Relaxed structures: PbSe

In PbSe, one Pb atom in 16 was replaced by In, Sn or Sb. All runs used one cell of 32 atoms, in which the atoms and the lattice relaxed.

In substituting for Pb in PbSe (Fm-3m), 1 in 16, spin-polarized, relaxed in PBEsol (VASP):
{"group": "Im-3m", "cell": {"a": 12.185}, "sites": [["In", "2a", 0, 0, 0], ["Pb", "6b", 0, 0, 0.5], ["Pb", "24h", 0, 0.2498, 0.2498], ["Se", "8c", 0.25, 0.25, 0.25], ["Se", "12d", 0, 0.25, 0.5], ["Se", "12e", 0, 0, 0.2448]]}

Sn substituting for Pb in PbSe (Fm-3m), 1 in 16, relaxed in PBEsol (VASP):
{"group": "Im-3m", "cell": {"a": 12.19}, "sites": [["Pb", "6b", 0, 0, 0.5], ["Pb", "24h", 0, 0.2498, 0.2498], ["Se", "8c", 0.25, 0.25, 0.25], ["Se", "12d", 0, 0.25, 0.5], ["Se", "12e", 0, 0, 0.2462], ["Sn", "2a", 0, 0, 0]]}

Sb substituting for Pb in PbSe (Fm-3m), 1 in 16, relaxed in PBEsol (VASP):
{"group": "R3m", "cell": {"a": 17.229, "c": 10.552}, "sites": [["Pb", "9b", 0.0018, 0.5009, 0.2458], ["Pb", "9b", 0.0837, 0.1674, 0.9147], ["Pb", "9b", 0.1664, 0.0832, 0.5824], ["Pb", "18c", 0.0001, 0.2504, 0.2498], ["Sb", "3a", 0, 0, 0.2428], ["Se", "3a", 0, 0, 0.7498], ["Se", "9b", 0, 0.5, 0.7498], ["Se", "9b", 0.0813, 0.1626, 0.4123], ["Se", "9b", 0.1586, 0.0793, 0.091], ["Se", "18c", 0.0002, 0.2501, 0.7497]]}
